Orthorhombic W4NbC5 from first principles

This crystal was derived from W4MoC5 (Amm2; itself made from WC by substitution) by replacing Mo by Nb.

Method
We optimised the atoms and lattice with plane-wave r2SCAN, keeping the symmetry. For comparison we relaxed it with PBEsol.

Computing times, on virtual CPUs of a shared Intel Xeon server
Method | k-points | One run
r2SCAN | 10×6×6 | 2 min on 1 CPU
PBEsol | 10×6×6 | 95 s on 1 CPU
r2SCAN+SOC | 10×6×6 | 2.8 min on 2 CPUs
HSE06 | 10×6×6 | 1.9 min on 6 CPUs
HSEsol | 10×6×6 | 93 s on 6 CPUs
One run is the wall time to compute the 10-atom cell from scratch, at fixed geometry with those k-points, plus any analysis of its bands, orbitals and charges, which differs between methods.

The formation energy's elemental references include diamond-cubic C. The resistivity is only the part that phonons cause in a perfect, ordered crystal, by the Boltzmann equation with harmonic phonons and no thermal expansion. In tests, half of 74 compounds measured 1.1 to 2 times r2SCAN's value, or 1.2 to 2.1 times PBEsol's, in part from their defects. A quarter measured more, carbides often several times as much, and a few about a third less than was computed. Spin-orbit coupling is left out, and can matter with W: in tests with Ta, W, Re, Ir and Pt, leaving it out put the resistivity 4 to 36% low. The mean over directions is the inverse of the mean conductivity, and is near a polycrystal's value.

Structure
The crystal is orthorhombic (Amm2). Its primitive cell in extended XYZ format, in Å:
10
Lattice="2.8414 0 0 0 7.3512 2.5438 0 -7.3512 2.5438" pbc="T T T"
C 1.421 -4.411 2.89
C 1.421 4.411 2.89
C 1.421 -1.519 2.902
C 1.421 0 0.28
C 1.421 1.519 2.902
Nb 0 0 2.029
W 0 1.483 4.573
W 0 2.951 2.046
W 0 -2.951 2.046
W 0 -1.483 4.573

Properties
Formation energy (eV/atom): r2SCAN gives −0.225, PBEsol gives −0.231
Volume per atom (Å³): r2SCAN gives 10.63, PBEsol gives 10.48
Resistivity from phonons at 300 K (mean over directions), in μΩ cm: r2SCAN gives 16.4, PBEsol gives 15.0
Bulk modulus (GPa): PBEsol gives 381

It has no band gap in r2SCAN. It has none in HSE06 or HSEsol either.

Stability
At 0 K, r2SCAN finds no imaginary vibration in a supercell of 200 atoms.